Relaxed structures: K2ScTlCl6

The K and Tl atoms of K2ScTlCl6 were arranged in different patterns on the sites that they share. All patterns used one cell of 20 atoms with 6 of these sites, and the atoms and the lattice relaxed.

K2ScTlCl6 (R3), R3 order with 100% unlike pairs, relaxed in HSE06 (VASP):
{"group": "R3", "cell": {"a": 7.586, "c": 19.561}, "sites": [["Cl", "9b", 0.0266, 0.7506, 0.3787], ["Cl", "9b", 0.0807, 0.3732, 0.8973], ["K", "3a", 0, 0, 0.5104], ["K", "3a", 0, 0, 0.999], ["Sc", "3a", 0, 0, 0.3001], ["Tl", "3a", 0, 0, 0.789]]}

K2ScTlCl6 (R3), R3 order with 100% unlike pairs, relaxed in PBEsol (VASP):
{"group": "R3", "cell": {"a": 7.479, "c": 19.005}, "sites": [["Cl", "9b", 0.0313, 0.7516, 0.3793], ["Cl", "9b", 0.0825, 0.3687, 0.895], ["K", "3a", 0, 0, 0.0013], ["K", "3a", 0, 0, 0.5119], ["Sc", "3a", 0, 0, 0.2993], ["Tl", "3a", 0, 0, 0.791]]}

K2ScTlCl6 (R3), R3 order with 100% unlike pairs, relaxed in r2SCAN (VASP):
{"group": "R3", "cell": {"a": 7.561, "c": 19.108}, "sites": [["Cl", "9b", 0.0278, 0.75, 0.3795], ["Cl", "9b", 0.0815, 0.3707, 0.895], ["K", "3a", 0, 0, 0.0004], ["K", "3a", 0, 0, 0.5125], ["Sc", "3a", 0, 0, 0.2996], ["Tl", "3a", 0, 0, 0.7905]]}

K2ScTlCl6 (R3), R3 order with 80% unlike pairs, relaxed in PBEsol (VASP):
{"group": "R3", "cell": {"a": 7.486, "c": 37.616}, "sites": [["Cl", "9b", 0.0302, 0.6034, 0.7791], ["Cl", "9b", 0.0367, 0.6223, 0.2813], ["Cl", "9b", 0.0851, 0.3891, 0.3577], ["Cl", "9b", 0.0893, 0.3841, 0.8554], ["K", "3a", 0, 0, 0.0019], ["K", "3a", 0, 0, 0.2552], ["K", "3a", 0, 0, 0.3952], ["K", "3a", 0, 0, 0.5023], ["Sc", "3a", 0, 0, 0.1482], ["Sc", "3a", 0, 0, 0.6506], ["Tl", "3a", 0, 0, 0.7571], ["Tl", "3a", 0, 0, 0.8957]]}

K2ScTlCl6 (R3), R3 order with 80% unlike pairs, relaxed in r2SCAN (VASP):
{"group": "R3", "cell": {"a": 7.575, "c": 37.488}, "sites": [["Cl", "9b", 0.0262, 0.2753, 0.3081], ["Cl", "9b", 0.0425, 0.2842, 0.8122], ["Cl", "9b", 0.0796, 0.707, 0.0519], ["Cl", "9b", 0.0993, 0.7364, 0.5556], ["K", "3a", 0, 0, 0.4974], ["K", "3a", 0, 0, 0.6061], ["K", "3a", 0, 0, 0.7448], ["K", "3a", 0, 0, 0.9969], ["Sc", "3a", 0, 0, 0.3487], ["Sc", "3a", 0, 0, 0.8529], ["Tl", "3a", 0, 0, 0.1036], ["Tl", "3a", 0, 0, 0.2394]]}

K2ScTlCl6 (R3), R3 order with 30% unlike pairs, relaxed in HSE06 (VASP):
{"group": "R3", "cell": {"a": 7.607, "c": 38.443}, "sites": [["Cl", "9b", 0.034, 0.2784, 0.3117], ["Cl", "9b", 0.0424, 0.2814, 0.8102], ["Cl", "9b", 0.0842, 0.7104, 0.5522], ["Cl", "9b", 0.0869, 0.7188, 0.0533], ["K", "3a", 0, 0, 0.1041], ["K", "3a", 0, 0, 0.2441], ["K", "3a", 0, 0, 0.7433], ["K", "3a", 0, 0, 0.9977], ["Sc", "3a", 0, 0, 0.3514], ["Sc", "3a", 0, 0, 0.8496], ["Tl", "3a", 0, 0, 0.4969], ["Tl", "3a", 0, 0, 0.6041]]}

K2ScTlCl6 (R3), R3 order with 30% unlike pairs, relaxed in PBEsol (VASP):
{"group": "R3", "cell": {"a": 7.49, "c": 37.602}, "sites": [["Cl", "9b", 0.0342, 0.2803, 0.8097], ["Cl", "9b", 0.0388, 0.2826, 0.3111], ["Cl", "9b", 0.0823, 0.71, 0.553], ["Cl", "9b", 0.087, 0.7233, 0.0535], ["K", "3a", 0, 0, 0.1045], ["K", "3a", 0, 0, 0.2442], ["K", "3a", 0, 0, 0.7423], ["K", "3a", 0, 0, 0.9966], ["Sc", "3a", 0, 0, 0.3516], ["Sc", "3a", 0, 0, 0.8495], ["Tl", "3a", 0, 0, 0.4996], ["Tl", "3a", 0, 0, 0.6034]]}

K2ScTlCl6 (R3), R3 order with 30% unlike pairs, relaxed in r2SCAN (VASP):
{"group": "R3", "cell": {"a": 7.595, "c": 37.297}, "sites": [["Cl", "9b", 0.0329, 0.6111, 0.2784], ["Cl", "9b", 0.0395, 0.6219, 0.7798], ["Cl", "9b", 0.0893, 0.3862, 0.3552], ["Cl", "9b", 0.0926, 0.385, 0.8571], ["K", "3a", 0, 0, 0.0041], ["K", "3a", 0, 0, 0.2591], ["K", "3a", 0, 0, 0.757], ["K", "3a", 0, 0, 0.8957], ["Sc", "3a", 0, 0, 0.1501], ["Sc", "3a", 0, 0, 0.6478], ["Tl", "3a", 0, 0, 0.3965], ["Tl", "3a", 0, 0, 0.5047]]}

K2ScTlCl6 (R3), R3 order with 20% unlike pairs, relaxed in HSE06 (VASP):
{"group": "R3", "cell": {"a": 7.587, "c": 38.737}, "sites": [["Cl", "9b", 0.034, 0.6131, 0.2797], ["Cl", "9b", 0.037, 0.6137, 0.7823], ["Cl", "9b", 0.0874, 0.3878, 0.8572], ["Cl", "9b", 0.0892, 0.3871, 0.3542], ["K", "3a", 0, 0, 0.0011], ["K", "3a", 0, 0, 0.2566], ["K", "3a", 0, 0, 0.5024], ["K", "3a", 0, 0, 0.895], ["Sc", "3a", 0, 0, 0.1515], ["Sc", "3a", 0, 0, 0.648], ["Tl", "3a", 0, 0, 0.396], ["Tl", "3a", 0, 0, 0.7558]]}

K2ScTlCl6 (R3), R3 order with 20% unlike pairs, relaxed in PBEsol (VASP):
{"group": "R3", "cell": {"a": 7.488, "c": 37.614}, "sites": [["Cl", "9b", 0.0298, 0.6085, 0.2794], ["Cl", "9b", 0.0365, 0.6164, 0.7808], ["Cl", "9b", 0.0842, 0.3886, 0.8576], ["Cl", "9b", 0.0906, 0.3845, 0.3552], ["K", "3a", 0, 0, 0.0032], ["K", "3a", 0, 0, 0.2577], ["K", "3a", 0, 0, 0.5016], ["K", "3a", 0, 0, 0.8944], ["Sc", "3a", 0, 0, 0.151], ["Sc", "3a", 0, 0, 0.6478], ["Tl", "3a", 0, 0, 0.3969], ["Tl", "3a", 0, 0, 0.7552]]}

K2ScTlCl6 (R3), R3 order with 20% unlike pairs, relaxed in r2SCAN (VASP):
{"group": "R3", "cell": {"a": 7.569, "c": 37.663}, "sites": [["Cl", "9b", 0.0335, 0.2803, 0.8091], ["Cl", "9b", 0.0369, 0.2808, 0.3119], ["Cl", "9b", 0.0882, 0.7235, 0.0548], ["Cl", "9b", 0.0909, 0.7217, 0.5526], ["K", "3a", 0, 0, 0.1051], ["K", "3a", 0, 0, 0.4968], ["K", "3a", 0, 0, 0.7416], ["K", "3a", 0, 0, 0.997], ["Sc", "3a", 0, 0, 0.3525], ["Sc", "3a", 0, 0, 0.8489], ["Tl", "3a", 0, 0, 0.2428], ["Tl", "3a", 0, 0, 0.6037]]}
